Relaxed structures: SrAl2O4

In SrAl2O4, every Al atom was replaced by Ga or In. Each began in the structure of SrAl2O4, and the atoms and the lattice relaxed within its symmetry.

SrAl2O4 (C2), relaxed in MS-B86bl (VASP):
{"group": "C2", "cell": {"a": 9.087, "b": 5.138, "c": 8.616, "beta": 93.88}, "sites": [["Al", "4c", 0.1659, 0.4827, 0.5535], ["Al", "4c", 0.1672, 0.5296, 0.9438], ["O", "2a", 0, 0.6636, 0], ["O", "2b", 0, 0.3108, 0.5], ["O", "4c", 0.1665, 0.608, 0.7445], ["O", "4c", 0.1757, 0.1884, 0.9684], ["O", "4c", 0.1867, 0.7565, 0.4342], ["Sr", "4c", 0.0109, 0.9941, 0.2425]]}

SrGa2O4 (C2), relaxed in PBEsol (our DFT code):
{"group": "C2", "cell": {"a": 9.101, "b": 5.234, "c": 8.484, "beta": 93.3}, "sites": [["Ga", "4c", 0.1687, 0.4683, 0.5484], ["Ga", "4c", 0.1692, 0.5353, 0.9439], ["O", "2a", 0, 0.6962, 0], ["O", "2b", 0, 0.2746, 0.5], ["O", "4c", 0.1631, 0.1866, 0.9648], ["O", "4c", 0.1776, 0.646, 0.7374], ["O", "4c", 0.1838, 0.7303, 0.407], ["Sr", "4c", 0.011, 0.9946, 0.2408]]}

SrGa2O4 (C2), relaxed in MS-B86bl (VASP):
{"group": "C2", "cell": {"a": 9.261, "b": 5.292, "c": 8.633, "beta": 93.65}, "sites": [["Ga", "4c", 0.1681, 0.4715, 0.5503], ["Ga", "4c", 0.1696, 0.5344, 0.944], ["O", "2a", 0, 0.686, 0], ["O", "2b", 0, 0.2845, 0.5], ["O", "4c", 0.1667, 0.1876, 0.9637], ["O", "4c", 0.1758, 0.6395, 0.7395], ["O", "4c", 0.1846, 0.7364, 0.4141], ["Sr", "4c", 0.0104, 0.9919, 0.2416]]}

SrIn2O4 (C2), relaxed in r2SCAN (our DFT code):
{"group": "C2", "cell": {"a": 9.975, "b": 5.608, "c": 7.702, "beta": 92.77}, "sites": [["In", "4c", 0.1796, 0.5094, 0.0942], ["In", "4c", 0.1846, 0.5394, 0.5296], ["O", "2a", 0, 0.3502, 0], ["O", "2b", 0, 0.7192, 0.5], ["O", "4c", 0.1494, 0.8514, 0.9956], ["O", "4c", 0.183, 0.2777, 0.3235], ["O", "4c", 0.218, 0.2275, 0.6779], ["Sr", "4c", 0.0013, 0.0133, 0.2307]]}

SrIn2O4 (C2), relaxed in PBEsol (our DFT code):
{"group": "C2", "cell": {"a": 9.953, "b": 5.596, "c": 7.671, "beta": 92.68}, "sites": [["In", "4c", 0.1796, 0.5089, 0.0929], ["In", "4c", 0.1841, 0.5398, 0.5295], ["O", "2a", 0, 0.3467, 0], ["O", "2b", 0, 0.7232, 0.5], ["O", "4c", 0.1479, 0.8527, 0.9967], ["O", "4c", 0.1821, 0.2771, 0.3226], ["O", "4c", 0.2158, 0.226, 0.678], ["Sr", "4c", 0.0007, 0.014, 0.2312]]}

SrIn2O4 (C2), relaxed in MS-B86bl (VASP):
{"group": "C2", "cell": {"a": 10.121, "b": 5.657, "c": 7.818, "beta": 93.21}, "sites": [["In", "4c", 0.18, 0.5084, 0.0945], ["In", "4c", 0.1847, 0.5403, 0.5284], ["O", "2a", 0, 0.3508, 0], ["O", "2b", 0, 0.7192, 0.5], ["O", "4c", 0.15, 0.8513, 0.9957], ["O", "4c", 0.1826, 0.2779, 0.3231], ["O", "4c", 0.2172, 0.227, 0.676], ["Sr", "4c", 0.0012, 0.0138, 0.2303]]}

SrGa2O4 (C2), held on the lattice of SrAl2O4, relaxed in r2SCAN (our DFT code):
{"group": "C2", "cell": {"a": 8.975, "b": 5.068, "c": 8.501, "beta": 93.65}, "sites": [["Ga", "4c", 0.1682, 0.5408, 0.9414], ["Ga", "4c", 0.1686, 0.4633, 0.549], ["O", "2a", 0, 0.7024, 0], ["O", "2b", 0, 0.2635, 0.5], ["O", "4c", 0.1611, 0.1862, 0.9681], ["O", "4c", 0.1759, 0.6477, 0.7354], ["O", "4c", 0.185, 0.7176, 0.4011], ["Sr", "4c", 0.0163, 0.0079, 0.2389]]}

SrGa2O4 (C2), held on the lattice of SrAl2O4, relaxed in PBEsol (our DFT code):
{"group": "C2", "cell": {"a": 8.968, "b": 5.065, "c": 8.47, "beta": 93.77}, "sites": [["Ga", "4c", 0.1683, 0.5404, 0.9414], ["Ga", "4c", 0.1687, 0.463, 0.5485], ["O", "2a", 0, 0.7054, 0], ["O", "2b", 0, 0.26, 0.5], ["O", "4c", 0.1594, 0.1846, 0.9678], ["O", "4c", 0.1768, 0.6524, 0.7348], ["O", "4c", 0.1844, 0.7171, 0.3987], ["Sr", "4c", 0.0163, 0.0064, 0.239]]}

SrGa2O4 (C2), held on the lattice of SrAl2O4, relaxed in MS-B86bl (VASP):
{"group": "C2", "cell": {"a": 9.087, "b": 5.139, "c": 8.617, "beta": 93.88}, "sites": [["Ga", "4c", 0.1673, 0.4645, 0.5503], ["Ga", "4c", 0.1681, 0.5421, 0.9421], ["O", "2a", 0, 0.7005, 0], ["O", "2b", 0, 0.2662, 0.5], ["O", "4c", 0.1627, 0.1886, 0.9671], ["O", "4c", 0.1748, 0.6434, 0.7368], ["O", "4c", 0.1851, 0.7211, 0.4057], ["Sr", "4c", 0.0155, 0.0034, 0.2399]]}
